Relaxed structures: MgMn5O8

In MgMn5O8, one Mn atom in 10 (site 1 of 2) was replaced by Fe, Mo or Re. All runs used one cell of 28 atoms, in which the atoms and the lattice relaxed.

MgMn5O8 (I-4m2), spin-polarized, not the ground state, relaxed in r2SCAN (VASP):
{"group": "I-4m2", "cell": {"a": 5.763, "c": 9.369}, "sites": [["Mg", "2a", 0, 0, 0], ["Mn", "2d", 0, 0.5, 0.75], ["Mn", "8i", 0, 0.2516, 0.3751], ["O", "8i", 0, 0.2228, 0.6186], ["O", "8i", 0, 0.274, 0.1287]]}

MgMn5O8 (I-4m2), spin-polarized, not the ground state, relaxed in PBEsol (VASP):
{"group": "I-4m2", "cell": {"a": 5.732, "c": 9.378}, "sites": [["Mg", "2a", 0, 0, 0], ["Mn", "2d", 0, 0.5, 0.75], ["Mn", "8i", 0, 0.2516, 0.3742], ["O", "8i", 0, 0.224, 0.6197], ["O", "8i", 0, 0.2745, 0.129]]}

MgMn5O8 (I-4m2), spin-polarized, not the ground state, relaxed in SCAN+rVV10 (VASP):
{"group": "I-4m2", "cell": {"a": 5.738, "c": 9.318}, "sites": [["Mg", "2a", 0, 0, 0], ["Mn", "2d", 0, 0.5, 0.75], ["Mn", "8i", 0, 0.2515, 0.3748], ["O", "8i", 0, 0.2228, 0.6181], ["O", "8i", 0, 0.2737, 0.1289]]}

Fe substituting for Mn (site 1 of 2) in MgMn5O8 (I-4m2), 1 in 10, spin-polarized, not the ground state, relaxed in r2SCAN (VASP):
{"group": "P-4m2", "cell": {"a": 5.74, "c": 9.384}, "sites": [["Fe", "1c", 0.5, 0.5, 0.5], ["Mg", "2g", 0, 0.5, 0.2501], ["Mn", "1a", 0, 0, 0], ["Mn", "4j", 0, 0.2488, 0.6238], ["Mn", "4k", 0.2516, 0.5, 0.8745], ["O", "4j", 0, 0.2262, 0.379], ["O", "4j", 0, 0.2764, 0.8672], ["O", "4k", 0.2265, 0.5, 0.6298], ["O", "4k", 0.2731, 0.5, 0.1208]]}

Fe substituting for Mn (site 1 of 2) in MgMn5O8 (I-4m2), 1 in 10, spin-polarized, not the ground state, relaxed in PBEsol (VASP):
{"group": "P-4m2", "cell": {"a": 5.713, "c": 9.374}, "sites": [["Fe", "1c", 0.5, 0.5, 0.5], ["Mg", "2g", 0, 0.5, 0.2498], ["Mn", "1a", 0, 0, 0], ["Mn", "4j", 0, 0.2485, 0.6224], ["Mn", "4k", 0.2514, 0.5, 0.8757], ["O", "4j", 0, 0.2253, 0.3788], ["O", "4j", 0, 0.2756, 0.8682], ["O", "4k", 0.2278, 0.5, 0.6257], ["O", "4k", 0.2739, 0.5, 0.1207]]}

Fe substituting for Mn (site 1 of 2) in MgMn5O8 (I-4m2), 1 in 10, spin-polarized, not the ground state, relaxed in SCAN+rVV10 (VASP):
{"group": "P-4m2", "cell": {"a": 5.72, "c": 9.328}, "sites": [["Fe", "1c", 0.5, 0.5, 0.5], ["Mg", "2g", 0, 0.5, 0.2502], ["Mn", "1a", 0, 0, 0], ["Mn", "4j", 0, 0.2486, 0.6245], ["Mn", "4k", 0.2515, 0.5, 0.8752], ["O", "4j", 0, 0.2261, 0.3787], ["O", "4j", 0, 0.2767, 0.8671], ["O", "4k", 0.2262, 0.5, 0.6301], ["O", "4k", 0.2729, 0.5, 0.1207]]}

Mo substituting for Mn (site 1 of 2) in MgMn5O8 (I-4m2), 1 in 10, spin-polarized, not the ground state, relaxed in r2SCAN (VASP):
{"group": "C2", "cell": {"a": 8.37, "b": 8.369, "c": 9.052, "beta": 90.0}, "sites": [["Mg", "4c", 0.2498, 0.7529, 0.7485], ["Mn", "2b", 0, 0.0027, 0.5], ["Mn", "4c", 0.1194, 0.1223, 0.8771], ["Mn", "4c", 0.1199, 0.8828, 0.1228], ["Mn", "4c", 0.1238, 0.6265, 0.379], ["Mn", "4c", 0.124, 0.3787, 0.6207], ["Mo", "2a", 0, 0.5024, 0], ["O", "4c", 0.1114, 0.6145, 0.6207], ["O", "4c", 0.1118, 0.3912, 0.3793], ["O", "4c", 0.1207, 0.8822, 0.8833], ["O", "4c", 0.1209, 0.1236, 0.1168], ["O", "4c", 0.1252, 0.6276, 0.1221], ["O", "4c", 0.1253, 0.377, 0.8778], ["O", "4c", 0.141, 0.8611, 0.3648], ["O", "4c", 0.1416, 0.1436, 0.6349]]}

Mo substituting for Mn (site 1 of 2) in MgMn5O8 (I-4m2), 1 in 10, spin-polarized, not the ground state, relaxed in PBEsol (VASP) (doubtful: the cells may be in different spin or electronic states, so their differences needn't come from the stated change):
{"group": "C2", "cell": {"a": 8.18, "b": 8.179, "c": 9.219, "beta": 90.0}, "sites": [["Mg", "4c", 0.25, 0.2526, 0.2521], ["Mn", "2b", 0, 0.0027, 0.5], ["Mn", "4c", 0.1226, 0.1252, 0.8769], ["Mn", "4c", 0.1227, 0.88, 0.1231], ["Mn", "4c", 0.1243, 0.627, 0.3783], ["Mn", "4c", 0.1243, 0.3783, 0.6217], ["Mo", "2a", 0, 0.5027, 0], ["O", "4c", 0.1116, 0.391, 0.3788], ["O", "4c", 0.1117, 0.6143, 0.6212], ["O", "4c", 0.1164, 0.8861, 0.882], ["O", "4c", 0.1164, 0.119, 0.1179], ["O", "4c", 0.1309, 0.3717, 0.8765], ["O", "4c", 0.131, 0.6335, 0.1236], ["O", "4c", 0.1392, 0.8635, 0.3666], ["O", "4c", 0.1392, 0.1418, 0.6334]]}

Re substituting for Mn (site 1 of 2) in MgMn5O8 (I-4m2), 1 in 10, spin-polarized, not the ground state, relaxed in r2SCAN (VASP) (doubtful):
{"group": "P-4m2", "cell": {"a": 5.876, "c": 9.12}, "sites": [["Mg", "2g", 0, 0.5, 0.2487], ["Mn", "1a", 0, 0, 0], ["Mn", "4j", 0, 0.2419, 0.6226], ["Mn", "4k", 0.252, 0.5, 0.8775], ["O", "4j", 0, 0.2386, 0.3824], ["O", "4j", 0, 0.2819, 0.8666], ["O", "4k", 0.2438, 0.5, 0.6252], ["O", "4k", 0.277, 0.5, 0.1209], ["Re", "1c", 0.5, 0.5, 0.5]]}

Re substituting for Mn (site 1 of 2) in MgMn5O8 (I-4m2), 1 in 10, spin-polarized, not the ground state, relaxed in PBEsol (VASP) (doubtful: two programs disagree under PBEsol):
{"group": "P-4m2", "cell": {"a": 5.806, "c": 9.157}, "sites": [["Mg", "2g", 0, 0.5, 0.2486], ["Mn", "1a", 0, 0, 0], ["Mn", "4j", 0, 0.2442, 0.6228], ["Mn", "4k", 0.2516, 0.5, 0.879], ["O", "4j", 0, 0.2352, 0.3834], ["O", "4j", 0, 0.2791, 0.8658], ["O", "4k", 0.2399, 0.5, 0.6256], ["O", "4k", 0.2769, 0.5, 0.1209], ["Re", "1c", 0.5, 0.5, 0.5]]}
